Relaxed structures: CaTiO3

Biaxial strain was applied to CaTiO3 in the (001) plane. Positive strain is tensile. The atoms and the rest of the lattice relaxed, so that the only stress is the imposed one.

CaTiO3 (I4/mcm), -2% biaxial strain in the (001) plane, relaxed in PBE (Quantum ESPRESSO):
{"group": "I4/mcm", "cell": {"a": 5.301, "c": 7.934}, "sites": [["Ca", "4b", 0, 0.5, 0.25], ["O", "4a", 0, 0, 0.25], ["O", "8h", 0.1861, 0.3139, 0], ["Ti", "4c", 0, 0, 0]]}

CaTiO3 (I4/mcm), -1% biaxial strain in the (001) plane, relaxed in PBE (Quantum ESPRESSO):
{"group": "I4/mcm", "cell": {"a": 5.355, "c": 7.88}, "sites": [["Ca", "4b", 0, 0.5, 0.25], ["O", "4a", 0, 0, 0.25], ["O", "8h", 0.1886, 0.3114, 0], ["Ti", "4c", 0, 0, 0]]}

CaTiO3 (I4/mcm), +1% biaxial strain in the (001) plane, relaxed in PBE (Quantum ESPRESSO):
{"group": "I4/mcm", "cell": {"a": 5.463, "c": 7.78}, "sites": [["Ca", "4b", 0, 0.5, 0.25], ["O", "4a", 0, 0, 0.25], ["O", "8h", 0.1932, 0.3068, 0], ["Ti", "4c", 0, 0, 0]]}

CaTiO3 (I4/mcm), +2% biaxial strain in the (001) plane, relaxed in PBE (Quantum ESPRESSO):
{"group": "I4/mcm", "cell": {"a": 5.518, "c": 7.736}, "sites": [["Ca", "4b", 0, 0.5, 0.25], ["O", "4a", 0, 0, 0.25], ["O", "8h", 0.1952, 0.3048, 0], ["Ti", "4c", 0, 0, 0]]}

CaTiO3 (I4/mcm), +2% biaxial strain in the (001) plane, other dimensions held, relaxed in PBE (Quantum ESPRESSO):
{"group": "I4/mcm", "cell": {"a": 5.518, "c": 7.829}, "sites": [["Ca", "4b", 0, 0.5, 0.25], ["O", "4a", 0, 0, 0.25], ["O", "8h", 0.195, 0.305, 0], ["Ti", "4c", 0, 0, 0]]}
